Relaxed structures: LaTiIr2Ga

Films of LaTiIr2Ga with (100) faces were cut to different thicknesses. Each has the bulk's composition, and bare surfaces. The in-plane lattice was held at the bulk's, and all atoms relaxed.

LaTiIr2Ga (I-4m2), relaxed in PBEsol (VASP):
{"group": "I-4m2", "cell": {"a": 4.052, "c": 11.478}, "sites": [["Ga", "2c", 0, 0.5, 0.25], ["Ir", "4e", 0, 0, 0.3856], ["La", "2a", 0, 0, 0], ["Ti", "2d", 0, 0.5, 0.75]]}

The (100) surface of LaTiIr2Ga (I-4m2), 4.1 Å film, relaxed in r2SCAN (VASP):
10
Lattice="11.5733 0 0 0 4.0864 0 0 0 15.0259" pbc="T T F"
Ga 8.873 0 6.483
La 5.819 2.043 6.539
Ti 2.724 0 6.552
Ir 1.279 2.043 6.841
Ir 10.239 2.043 6.777
Ir 4.452 0 8.249
Ir 7.066 0 8.185
La 0.032 0 8.487
Ga 3.086 2.043 8.543
Ti 8.51 2.043 8.474

The (100) surface of LaTiIr2Ga (I-4m2), 4.1 Å film, relaxed in PBEsol (VASP):
10
Lattice="11.478 0 0 0 4.0518 0 0 0 15.0259" pbc="T T F"
Ga 8.778 0 6.44
Ti 2.723 0 6.587
La 5.754 2.026 6.581
Ir 10.164 2.026 6.733
Ir 1.276 2.026 6.836
Ir 7.015 0 8.19
Ir 4.425 0 8.293
La 0.015 0 8.445
Ti 8.462 2.026 8.439
Ga 3.039 2.026 8.585

The (100) surface of LaTiIr2Ga (I-4m2), 6.1 Å film, relaxed in r2SCAN (VASP):
15
Lattice="11.5733 0 0 0 4.0864 0 0 0 17.0518" pbc="T T F"
Ga 8.824 0 6.508
Ir 1.28 2.043 6.537
Ir 10.218 2.043 6.517
Ti 2.71 0 6.565
La 5.848 2.043 6.703
La 0.018 0 8.526
Ir 4.369 0 8.526
Ir 7.179 0 8.526
Ga 2.804 2.043 8.526
Ti 8.885 2.043 8.526
La 5.848 2.043 10.349
Ti 2.71 0 10.487
Ga 8.824 0 10.544
Ir 1.28 2.043 10.515
Ir 10.218 2.043 10.535

The (100) surface of LaTiIr2Ga (I-4m2), 6.1 Å film, relaxed in PBEsol (VASP):
15
Lattice="11.478 0 0 0 4.0518 0 0 0 17.0518" pbc="T T F"
Ga 8.738 0 6.509
Ir 10.144 2.026 6.532
Ti 2.689 0 6.588
Ir 1.262 2.026 6.553
La 5.791 2.026 6.721
La 0.028 0 8.526
Ir 4.358 0 8.526
Ir 7.109 0 8.526
Ga 2.791 2.026 8.526
Ti 8.81 2.026 8.526
La 5.791 2.026 10.331
Ti 2.689 0 10.464
Ga 8.738 0 10.543
Ir 1.262 2.026 10.499
Ir 10.144 2.026 10.52

The (100) surface of LaTiIr2Ga (I-4m2), 8.1 Å film, relaxed in r2SCAN (VASP):
20
Lattice="11.5733 0 0 0 4.0864 0 0 0 19.0778" pbc="T T F"
Ga 8.866 0 6.481
Ti 2.708 0 6.586
Ir 1.282 2.043 6.617
La 5.793 2.043 6.601
Ir 10.251 2.043 6.569
Ir 7.136 0 8.342
Ir 4.425 0 8.383
Ti 8.759 2.043 8.486
La 0.016 0 8.556
Ga 2.844 2.043 8.585
Ga 8.631 0 10.493
La 5.803 2.043 10.522
Ti 2.972 0 10.592
Ir 1.349 2.043 10.736
Ir 10.212 2.043 10.694
La 0.007 0 12.477
Ir 4.464 0 12.509
Ir 7.069 0 12.461
Ti 8.495 2.043 12.491
Ga 3.08 2.043 12.597

The (100) surface of LaTiIr2Ga (I-4m2), 8.1 Å film, relaxed in PBEsol (VASP):
20
Lattice="11.478 0 0 0 4.0518 0 0 0 19.0778" pbc="T T F"
Ga 8.783 0 6.475
Ti 2.701 0 6.618
Ir 1.28 2.026 6.637
La 5.718 2.026 6.643
Ir 10.181 2.026 6.574
Ir 7.066 0 8.342
Ir 4.4 0 8.414
La 0.023 0 8.541
Ti 8.679 2.026 8.47
Ga 2.818 2.026 8.614
Ga 8.557 0 10.463
La 5.762 2.026 10.537
Ti 2.94 0 10.608
Ir 1.327 2.026 10.736
Ir 10.139 2.026 10.664
Ir 7.019 0 12.441
La 11.457 0 12.434
Ir 4.442 0 12.503
Ti 8.44 2.026 12.459
Ga 3.044 2.026 12.603
